Monoclinic SrMnNiGe2 from first principles

SrMnNiGe2 was built from SrMnNiGe2 (I-4m2) by rearranging the Mn and Ni atoms into a pattern of space group C2.

r2SCAN: meta-GGA DFT (our DFT code), gave the structure
HSE06: hybrid DFT (our DFT code), at the r2SCAN geometry

Computing times, on virtual CPUs of a shared AMD EPYC server
Method | k-points | One run
r2SCAN (our DFT code) | 6×6×6 | 2.5 min on 8 CPUs
r2SCAN (GPAW) | 6×6×6 | not given
r2SCAN+rVV10 (our DFT code) | 6×6×6 | 2.2 min on 4 CPUs
HSE06 (our DFT code) | 6×6×6 | 5.8 min on 16 CPUs
PBEsol+DMFT (w2dynamics) | 6×6×6 | not given
One run is the wall time to compute the 15-atom cell from scratch, at fixed geometry with those k-points, plus any analysis of its bands, orbitals and charges, which differs between methods. DMFT's k-points and times are for primitive cells, which can have fewer atoms, and one run covers its bands and all the iterations of its loop.

r2SCAN tends to overstate a metal's moments. The formation energy's elemental references include antiferromagnetic fcc Mn. HSE06 tends to make a metal's bands too wide and its moments too large, so a GGA is often nearer to measurement. The density of states is a broadened average over interpolated bands, and can be 20% or more from the value at the Fermi level itself. Bulk SrMnNiGe2 (C2 order) was computed with parallel spins. At its relaxed geometry under PBEsol, the lower of two antiparallel starts ends within 15 meV per magnetic atom, so the true order is left open. That test may not hold for r2SCAN, which finds much larger moments.

Property | Method and value
Formation energy (eV/atom) | r2SCAN gives −0.469
Spin moment per atom (μB) | r2SCAN gives 0.78, HSE06 gives 0.90
Volume per atom (Å³) | r2SCAN gives 19.14
Density of states within 0.4 eV of E_F (states/eV per atom) | r2SCAN gives 0.52, HSE06 gives 0.29

It has no band gap in r2SCAN. It has none in HSE06 either. PBEsol in our DFT code disagrees on the spin moment per atom, giving 0.30 μB. SOGGA in the program VASP disagrees on the density of states within 0.4 eV of E_F, giving 0.72 states/eV per atom. Dynamical mean-field theory (PBEsol+DMFT in w2dynamics; U = 6 eV and J = 0.76 eV on Mn d; U = 8.5 eV and J = 0.93 eV on Ni d) describes the paramagnet at 600 K. Such results depend on U and J. The paramagnet is a bad metal, in which d electrons of Mn scatter too strongly to form quasiparticles, so it has no mass enhancement. It has unscreened d moments of up to 3.5 μB.

At 0 K, the machine-learned potential PET-OMat-S finds no imaginary vibration in a supercell of 60 atoms. In r2SCAN another ordering, of space group F222, lies 20 meV/atom lower.

{"space_group": "C2 (No. 5)", "abc_angstrom": [6.01, 17.831, 6.134], "angles": [90, 119.11, 90], "sites": [["Mn", "2b", 0, 0.0844, 0.5], ["Mn", "2b", 0, 0.4179, 0.5], ["Ni", "2b", 0, 0.7432, 0.5], ["Mn", "2b", 0, 0.5865, 0.5], ["Ni", "2b", 0, 0.92, 0.5], ["Ni", "2b", 0, 0.2481, 0.5], ["Ge", "4c", 0.1215, 0.1731, 0.2509], ["Ge", "4c", 0.1315, 0.4976, 0.249], ["Ge", "4c", 0.1382, 0.8291, 0.3011], ["Sr", "2a", 0, 0.9962, 0], ["Sr", "2a", 0, 0.3329, 0], ["Sr", "2a", 0, 0.6711, 0]]}